Relaxed structures: PbS

Biaxial strain was applied to PbS in the (111) plane. Positive strain is tensile. The atoms and the rest of the lattice relaxed, so that the only stress is the imposed one.

PbS (Fm-3m), relaxed in PW91 (GPAW):
{"group": "Fm-3m", "cell": {"a": 5.994}, "sites": [["Pb", "4a", 0, 0, 0], ["S", "4b", 0, 0, 0.5]]}

PbS (Fm-3m), -1.5% biaxial strain in the (111) plane, relaxed in r2SCAN (VASP):
{"group": "R-3m", "cell": {"a": 4.161, "c": 10.508}, "sites": [["Pb", "3a", 0, 0, 0], ["S", "3b", 0, 0, 0.5]]}

PbS (Fm-3m), -1.5% biaxial strain in the (111) plane, relaxed in PBEsol (VASP):
{"group": "R-3m", "cell": {"a": 4.111, "c": 10.387}, "sites": [["Pb", "3a", 0, 0, 0], ["S", "3b", 0, 0, 0.5]]}

PbS (Fm-3m), -1.5% biaxial strain in the (111) plane, relaxed in PW91 (GPAW):
{"group": "R-3m", "cell": {"a": 4.175, "c": 10.537}, "sites": [["Pb", "3a", 0, 0, 0], ["S", "3b", 0, 0, 0.5]]}

PbS (Fm-3m), -1.5% biaxial strain in the (111) plane, relaxed in WC (SIESTA):
{"group": "R-3m", "cell": {"a": 4.135, "c": 10.452}, "sites": [["Pb", "3a", 0, 0, 0], ["S", "3b", 0, 0, 0.5]]}

PbS (Fm-3m), +1.5% biaxial strain in the (111) plane, relaxed in r2SCAN (VASP):
{"group": "R-3m", "cell": {"a": 4.288, "c": 10.187}, "sites": [["Pb", "3a", 0, 0, 0], ["S", "3b", 0, 0, 0.5]]}

PbS (Fm-3m), +1.5% biaxial strain in the (111) plane, relaxed in PBEsol (VASP):
{"group": "R-3m", "cell": {"a": 4.236, "c": 10.056}, "sites": [["Pb", "3a", 0, 0, 0], ["S", "3b", 0, 0, 0.5]]}

PbS (Fm-3m), +1.5% biaxial strain in the (111) plane, relaxed in PW91 (GPAW):
{"group": "R-3m", "cell": {"a": 4.302, "c": 10.225}, "sites": [["Pb", "3a", 0, 0, 0], ["S", "3b", 0, 0, 0.5]]}

PbS (Fm-3m), +1.5% biaxial strain in the (111) plane, relaxed in WC (SIESTA):
{"group": "R-3m", "cell": {"a": 4.26, "c": 10.117}, "sites": [["Pb", "3a", 0, 0, 0], ["S", "3b", 0, 0, 0.5]]}

PbS (Fm-3m), +3% biaxial strain in the (111) plane, relaxed in r2SCAN (VASP):
{"group": "R-3m", "cell": {"a": 4.351, "c": 10.022}, "sites": [["Pb", "3a", 0, 0, 0], ["S", "3b", 0, 0, 0.5]]}

PbS (Fm-3m), +3% biaxial strain in the (111) plane, relaxed in PBEsol (VASP):
{"group": "R-3m", "cell": {"a": 4.298, "c": 9.886}, "sites": [["Pb", "3a", 0, 0, 0], ["S", "3b", 0, 0, 0.5]]}

PbS (Fm-3m), +3% biaxial strain in the (111) plane, relaxed in PW91 (GPAW):
{"group": "R-3m", "cell": {"a": 4.365, "c": 10.067}, "sites": [["Pb", "3a", 0, 0, 0], ["S", "3b", 0, 0, 0.5]]}

PbS (Fm-3m), +3% biaxial strain in the (111) plane, relaxed in WC (SIESTA):
{"group": "R-3m", "cell": {"a": 4.323, "c": 9.947}, "sites": [["Pb", "3a", 0, 0, 0], ["S", "3b", 0, 0, 0.5]]}

PbS (Fm-3m), +3% biaxial strain in the (111) plane, other dimensions held, relaxed in r2SCAN (VASP):
{"group": "R-3m", "cell": {"a": 4.351, "c": 10.348}, "sites": [["Pb", "3a", 0, 0, 0], ["S", "3b", 0, 0, 0.5]]}

PbS (Fm-3m), +3% biaxial strain in the (111) plane, other dimensions held, relaxed in PBEsol (VASP):
{"group": "R-3m", "cell": {"a": 4.298, "c": 10.222}, "sites": [["Pb", "3a", 0, 0, 0], ["S", "3b", 0, 0, 0.5]]}

PbS (Fm-3m), +3% biaxial strain in the (111) plane, other dimensions held, relaxed in PW91 (GPAW):
{"group": "R-3m", "cell": {"a": 4.365, "c": 10.381}, "sites": [["Pb", "3a", 0, 0, 0], ["S", "3b", 0, 0, 0.5]]}

PbS (Fm-3m), +3% biaxial strain in the (111) plane, other dimensions held, relaxed in WC (SIESTA):
{"group": "R-3m", "cell": {"a": 4.323, "c": 10.282}, "sites": [["Pb", "3a", 0, 0, 0], ["S", "3b", 0, 0, 0.5]]}
